Crystal record: AgCu2Sb (P3m1)

AgCu2Sb was built from AgCu2Sn (P3m1; itself made from Cu3Sn by substitution) by replacing Sn by Sb.

Method
GPAW relaxed the cell in PBE, with GPAW's PBE PAW data sets, plane waves to 550 eV, Gaussian smearing of 0.1 eV. A copy was also relaxed with the machine-learned potential PET-MAD-S 1.6.

Computing times, on virtual CPUs of a shared server
Method | k-points | One run
PBE (GPAW) | 8×8×3 | 2.6 min on 8 CPUs
r2SCAN (VASP) | 8×8×3 | not given
PET-MAD-S 1.6 | n/a | under 1 s on 1 CPU
One run is the wall time to compute the 12-atom cell from scratch, at fixed geometry with those k-points, plus any analysis of its bands, orbitals and charges, which differs between methods.

An atom moved by 2.6 Å as the cell relaxed, so its bonds may not be those that it was built with. A machine-learned potential finds that this structure, once disturbed, distorts and gains at least 17 meV per atom. The density of states is a broadened average over interpolated bands, and can be 20% or more from the value at the Fermi level itself.

Structure
The crystal is trigonal (P3m1). Its primitive cell in POSCAR format:
AgCu2Sb
1.0
4.3492 0 0
-2.1746 3.7665 0
0 0 12.9727
Cu Ag Sb
6 3 3
Direct
0.3333 0.6667 0.0028
0.6667 0.3333 0.199
0 0 0.5078
0.6667 0.3333 0.7014
0.3333 0.6667 0.199
0.3333 0.6667 0.8105
0 0 0.2955
0.6667 0.3333 0.9099
0 0 0.7849
0 0 0.0746
0.6667 0.3333 0.4105
0.3333 0.6667 0.6041

Properties
Formation energy (eV/atom): PBE gives 0.140, PET-MAD-S 1.6 gives 0.173
Volume per atom (Å³): PBE gives 17.71, PET-MAD-S 1.6 gives 17.14
Bulk modulus (GPa): PET-MAD-S 1.6 gives 83
Density of states within 0.4 eV of E_F (states/eV per atom): PBE gives 0.37

It has no band gap in PBE.

Stability
At 0 K, PET-MAD-S 1.6 finds a vibration that is very soft or unstable. In PBE it is unstable against its elements.